Relaxed structures: Zn6STe5

Biaxial strain was applied to Zn6STe5 in the (10-10) plane. Positive strain is tensile. The atoms and the rest of the lattice relaxed, so that the only stress is the imposed one.

Zn6STe5 (P3m1), relaxed in PBEsol (VASP):
{"group": "P3m1", "cell": {"a": 4.208, "c": 20.721}, "sites": [["S", "1a", 0, 0, 0.9592], ["Te", "1a", 0, 0, 0.2861], ["Te", "1a", 0, 0, 0.6293], ["Te", "1c", "2/3", "1/3", 0.1146], ["Te", "1c", "2/3", "1/3", 0.4577], ["Te", "1c", "2/3", "1/3", 0.8009], ["Zn", "1a", 0, 0, 0.1595], ["Zn", "1a", 0, 0, 0.5028], ["Zn", "1a", 0, 0, 0.847], ["Zn", "1c", "2/3", "1/3", 0.3311], ["Zn", "1c", "2/3", "1/3", 0.6743], ["Zn", "1c", "2/3", "1/3", 0.9875]]}

Zn6STe5 (P3m1), -3% biaxial strain in the (10-10) plane, relaxed in HSE06 (VASP):
{"group": "Cm", "cell": {"a": 7.563, "b": 4.131, "c": 20.327, "beta": 90.05}, "sites": [["S", "2a", 0.4927, 0.5, 0.0396], ["Te", "2a", 0.1751, 0.5, 0.5415], ["Te", "2a", 0.1754, 0.5, 0.1981], ["Te", "2a", 0.1772, 0.5, 0.8848], ["Te", "2a", 0.4923, 0.5, 0.3697], ["Te", "2a", 0.4928, 0.5, 0.7132], ["Zn", "2a", 0.0014, 0, 0.4981], ["Zn", "2a", 0.0017, 0, 0.1535], ["Zn", "2a", 0.0036, 0, 0.8417], ["Zn", "2a", 0.1555, 0.5, 0.0133], ["Zn", "2a", 0.1659, 0.5, 0.3264], ["Zn", "2a", 0.1664, 0.5, 0.6699]]}

Zn6STe5 (P3m1), -3% biaxial strain in the (10-10) plane, relaxed in PBEsol (VASP):
{"group": "Cm", "cell": {"a": 7.479, "b": 4.081, "c": 20.1, "beta": 90.07}, "sites": [["S", "2a", 0.4911, 0.5, 0.0391], ["Te", "2a", 0.1755, 0.5, 0.1979], ["Te", "2a", 0.1758, 0.5, 0.5416], ["Te", "2a", 0.1791, 0.5, 0.8851], ["Te", "2a", 0.4913, 0.5, 0.3697], ["Te", "2a", 0.4922, 0.5, 0.7135], ["Zn", "2a", 0.0013, 0, 0.1531], ["Zn", "2a", 0.0016, 0, 0.4981], ["Zn", "2a", 0.0051, 0, 0.8418], ["Zn", "2a", 0.1561, 0.5, 0.0138], ["Zn", "2a", 0.1651, 0.5, 0.3262], ["Zn", "2a", 0.166, 0.5, 0.67]]}

Zn6STe5 (P3m1), -3% biaxial strain in the (10-10) plane, relaxed in r2SCAN (VASP):
{"group": "Cm", "cell": {"a": 7.526, "b": 4.11, "c": 20.241, "beta": 90.07}, "sites": [["S", "2a", 0.4918, 0.5, 0.0395], ["Te", "2a", 0.1759, 0.5, 0.1982], ["Te", "2a", 0.176, 0.5, 0.5418], ["Te", "2a", 0.1774, 0.5, 0.8847], ["Te", "2a", 0.4911, 0.5, 0.37], ["Te", "2a", 0.4937, 0.5, 0.7134], ["Zn", "2a", 0.0021, 0, 0.4983], ["Zn", "2a", 0.0022, 0, 0.1532], ["Zn", "2a", 0.0035, 0, 0.8415], ["Zn", "2a", 0.1544, 0.5, 0.013], ["Zn", "2a", 0.1644, 0.5, 0.3265], ["Zn", "2a", 0.1674, 0.5, 0.67]]}

Zn6STe5 (P3m1), -1.5% biaxial strain in the (10-10) plane, relaxed in HSE06 (VASP):
{"group": "Cm", "cell": {"a": 7.464, "b": 4.195, "c": 20.641, "beta": 90.02}, "sites": [["S", "2a", 0.4969, 0.5, 0.0404], ["Te", "2a", 0.1704, 0.5, 0.5418], ["Te", "2a", 0.1709, 0.5, 0.1987], ["Te", "2a", 0.1714, 0.5, 0.885], ["Te", "2a", 0.4963, 0.5, 0.3702], ["Te", "2a", 0.4967, 0.5, 0.7135], ["Zn", "2a", 0.0003, 0, 0.4977], ["Zn", "2a", 0.0007, 0, 0.1534], ["Zn", "2a", 0.0013, 0, 0.841], ["Zn", "2a", 0.1621, 0.5, 0.0128], ["Zn", "2a", 0.1663, 0.5, 0.3261], ["Zn", "2a", 0.1667, 0.5, 0.6693]]}

Zn6STe5 (P3m1), -1.5% biaxial strain in the (10-10) plane, relaxed in PBEsol (VASP):
{"group": "Cm", "cell": {"a": 7.379, "b": 4.144, "c": 20.41, "beta": 90.03}, "sites": [["S", "2a", 0.496, 0.5, 0.04], ["Te", "2a", 0.1708, 0.5, 0.1985], ["Te", "2a", 0.171, 0.5, 0.542], ["Te", "2a", 0.1721, 0.5, 0.8853], ["Te", "2a", 0.496, 0.5, 0.3702], ["Te", "2a", 0.4963, 0.5, 0.7137], ["Zn", "2a", 0.0005, 0, 0.1531], ["Zn", "2a", 0.0007, 0, 0.4976], ["Zn", "2a", 0.0017, 0, 0.8411], ["Zn", "2a", 0.1621, 0.5, 0.0133], ["Zn", "2a", 0.1662, 0.5, 0.3259], ["Zn", "2a", 0.1665, 0.5, 0.6694]]}

Zn6STe5 (P3m1), -1.5% biaxial strain in the (10-10) plane, relaxed in r2SCAN (VASP):
{"group": "Cm", "cell": {"a": 7.429, "b": 4.173, "c": 20.554, "beta": 90.01}, "sites": [["S", "2a", 0.494, 0.5, 0.0405], ["Te", "2a", 0.1709, 0.5, 0.1988], ["Te", "2a", 0.1713, 0.5, 0.885], ["Te", "2a", 0.172, 0.5, 0.542], ["Te", "2a", 0.497, 0.5, 0.3704], ["Te", "2a", 0.4976, 0.5, 0.7136], ["Zn", "2a", 0.0008, 0, 0.1533], ["Zn", "2a", 0.0014, 0, 0.8409], ["Zn", "2a", 0.0019, 0, 0.4976], ["Zn", "2a", 0.1581, 0.5, 0.0126], ["Zn", "2a", 0.1672, 0.5, 0.3261], ["Zn", "2a", 0.1679, 0.5, 0.6693]]}

Zn6STe5 (P3m1), +1.5% biaxial strain in the (10-10) plane, relaxed in HSE06 (VASP):
{"group": "Cm", "cell": {"a": 7.295, "b": 4.323, "c": 21.27, "beta": 90.0}, "sites": [["S", "2a", 0.4977, 0.5, 0.9583], ["Te", "2a", 0.3369, 0, 0.4576], ["Te", "2a", 0.3373, 0, 0.8006], ["Te", "2a", 0.3373, 0, 0.1146], ["Te", "2a", 0.4965, 0.5, 0.286], ["Te", "2a", 0.4966, 0.5, 0.6291], ["Zn", "2a", 0.0003, 0, 0.5029], ["Zn", "2a", 0.0006, 0, 0.1598], ["Zn", "2a", 0.0007, 0, 0.8469], ["Zn", "2a", 0.3298, 0, 0.9882], ["Zn", "2a", 0.3331, 0, 0.3314], ["Zn", "2a", 0.3332, 0, 0.6745]]}

Zn6STe5 (P3m1), +1.5% biaxial strain in the (10-10) plane, relaxed in PBEsol (VASP):
{"group": "Cm", "cell": {"a": 7.202, "b": 4.271, "c": 21.032, "beta": 90.01}, "sites": [["S", "2a", 0.0033, 0, 0.9585], ["Te", "2a", 0.0036, 0, 0.2858], ["Te", "2a", 0.0037, 0, 0.6291], ["Te", "2a", 0.1619, 0.5, 0.1144], ["Te", "2a", 0.1626, 0.5, 0.4574], ["Te", "2a", 0.1627, 0.5, 0.8006], ["Zn", "2a", 0.1668, 0.5, 0.3315], ["Zn", "2a", 0.1669, 0.5, 0.6747], ["Zn", "2a", 0.1706, 0.5, 0.9879], ["Zn", "2a", 0.4988, 0.5, 0.1599], ["Zn", "2a", 0.4995, 0.5, 0.5032], ["Zn", "2a", 0.4996, 0.5, 0.8471]]}

Zn6STe5 (P3m1), +1.5% biaxial strain in the (10-10) plane, relaxed in r2SCAN (VASP):
{"group": "Cm", "cell": {"a": 7.259, "b": 4.301, "c": 21.18, "beta": 90.0}, "sites": [["S", "2a", 0.003, 0, 0.0419], ["Te", "2a", 0.0032, 0, 0.3709], ["Te", "2a", 0.0032, 0, 0.714], ["Te", "2a", 0.1625, 0.5, 0.5425], ["Te", "2a", 0.1629, 0.5, 0.1995], ["Te", "2a", 0.1629, 0.5, 0.8855], ["Zn", "2a", 0.1666, 0.5, 0.3254], ["Zn", "2a", 0.1666, 0.5, 0.6685], ["Zn", "2a", 0.1709, 0.5, 0.0119], ["Zn", "2a", 0.4992, 0.5, 0.4969], ["Zn", "2a", 0.4996, 0.5, 0.1532], ["Zn", "2a", 0.4996, 0.5, 0.84]]}

Zn6STe5 (P3m1), +3% biaxial strain in the (10-10) plane, relaxed in HSE06 (VASP):
{"group": "Cm", "cell": {"a": 7.221, "b": 4.387, "c": 21.584, "beta": 90.01}, "sites": [["S", "2a", 0.4954, 0.5, 0.9577], ["Te", "2a", 0.3403, 0, 0.4574], ["Te", "2a", 0.3407, 0, 0.1144], ["Te", "2a", 0.341, 0, 0.8004], ["Te", "2a", 0.4933, 0.5, 0.2858], ["Te", "2a", 0.4937, 0.5, 0.6289], ["Zn", "2a", 0.0006, 0, 0.5032], ["Zn", "2a", 0.0011, 0, 0.16], ["Zn", "2a", 0.0014, 0, 0.847], ["Zn", "2a", 0.3261, 0, 0.9886], ["Zn", "2a", 0.333, 0, 0.3318], ["Zn", "2a", 0.3334, 0, 0.6748]]}

Zn6STe5 (P3m1), +3% biaxial strain in the (10-10) plane, relaxed in PBEsol (VASP):
{"group": "Cm", "cell": {"a": 7.124, "b": 4.334, "c": 21.343, "beta": 90.0}, "sites": [["S", "2a", 0.4947, 0.5, 0.0422], ["Te", "2a", 0.3407, 0, 0.5428], ["Te", "2a", 0.3411, 0, 0.1998], ["Te", "2a", 0.3418, 0, 0.8857], ["Te", "2a", 0.4928, 0.5, 0.7144], ["Te", "2a", 0.4929, 0.5, 0.3712], ["Zn", "2a", 0.0005, 0, 0.4966], ["Zn", "2a", 0.0009, 0, 0.1528], ["Zn", "2a", 0.0016, 0, 0.8398], ["Zn", "2a", 0.3272, 0, 0.0116], ["Zn", "2a", 0.3329, 0, 0.6681], ["Zn", "2a", 0.3331, 0, 0.325]]}

Zn6STe5 (P3m1), +3% biaxial strain in the (10-10) plane, relaxed in r2SCAN (VASP):
{"group": "Cm", "cell": {"a": 7.185, "b": 4.364, "c": 21.493, "beta": 90.03}, "sites": [["S", "2a", 0.494, 0.5, 0.9575], ["Te", "2a", 0.3405, 0, 0.8003], ["Te", "2a", 0.3412, 0, 0.1144], ["Te", "2a", 0.3413, 0, 0.4572], ["Te", "2a", 0.4924, 0.5, 0.2857], ["Te", "2a", 0.4948, 0.5, 0.6289], ["Zn", "2a", 0.0008, 0, 0.8469], ["Zn", "2a", 0.0017, 0, 0.1604], ["Zn", "2a", 0.0019, 0, 0.5033], ["Zn", "2a", 0.3247, 0, 0.9886], ["Zn", "2a", 0.332, 0, 0.3315], ["Zn", "2a", 0.3347, 0, 0.675]]}

Zn6STe5 (P3m1), +3% biaxial strain in the (10-10) plane, other dimensions held, relaxed in HSE06 (VASP):
{"group": "Cm", "cell": {"a": 7.377, "b": 4.387, "c": 21.584, "beta": 90.0}, "sites": [["S", "2a", 0.4975, 0.5, 0.9578], ["Te", "2a", 0.3371, 0, 0.1148], ["Te", "2a", 0.3374, 0, 0.4577], ["Te", "2a", 0.338, 0, 0.8007], ["Te", "2a", 0.4966, 0.5, 0.2861], ["Te", "2a", 0.497, 0.5, 0.6292], ["Zn", "2a", 0.0004, 0, 0.1597], ["Zn", "2a", 0.0007, 0, 0.5029], ["Zn", "2a", 0.0013, 0, 0.8467], ["Zn", "2a", 0.3268, 0, 0.9885], ["Zn", "2a", 0.3333, 0, 0.3314], ["Zn", "2a", 0.3338, 0, 0.6744]]}

Zn6STe5 (P3m1), +3% biaxial strain in the (10-10) plane, other dimensions held, relaxed in PBEsol (VASP):
{"group": "Cm", "cell": {"a": 7.288, "b": 4.334, "c": 21.343, "beta": 90.0}, "sites": [["S", "2a", 0.4976, 0.5, 0.9578], ["Te", "2a", 0.3371, 0, 0.4576], ["Te", "2a", 0.3376, 0, 0.1147], ["Te", "2a", 0.3376, 0, 0.8006], ["Te", "2a", 0.4964, 0.5, 0.286], ["Te", "2a", 0.4965, 0.5, 0.6291], ["Zn", "2a", 0.0002, 0, 0.503], ["Zn", "2a", 0.0007, 0, 0.1599], ["Zn", "2a", 0.0008, 0, 0.8468], ["Zn", "2a", 0.3287, 0, 0.9883], ["Zn", "2a", 0.3333, 0, 0.3315], ["Zn", "2a", 0.3334, 0, 0.6746]]}

Zn6STe5 (P3m1), +3% biaxial strain in the (10-10) plane, other dimensions held, relaxed in r2SCAN (VASP):
{"group": "Cm", "cell": {"a": 7.339, "b": 4.364, "c": 21.493, "beta": 90.0}, "sites": [["S", "2a", 0.4964, 0.5, 0.9576], ["Te", "2a", 0.3374, 0, 0.8007], ["Te", "2a", 0.3375, 0, 0.4577], ["Te", "2a", 0.3375, 0, 0.1147], ["Te", "2a", 0.4969, 0.5, 0.286], ["Te", "2a", 0.4973, 0.5, 0.6293], ["Zn", "2a", 0.0007, 0, 0.8466], ["Zn", "2a", 0.0008, 0, 0.5032], ["Zn", "2a", 0.0011, 0, 0.1598], ["Zn", "2a", 0.326, 0, 0.9885], ["Zn", "2a", 0.3339, 0, 0.3313], ["Zn", "2a", 0.3343, 0, 0.6746]]}
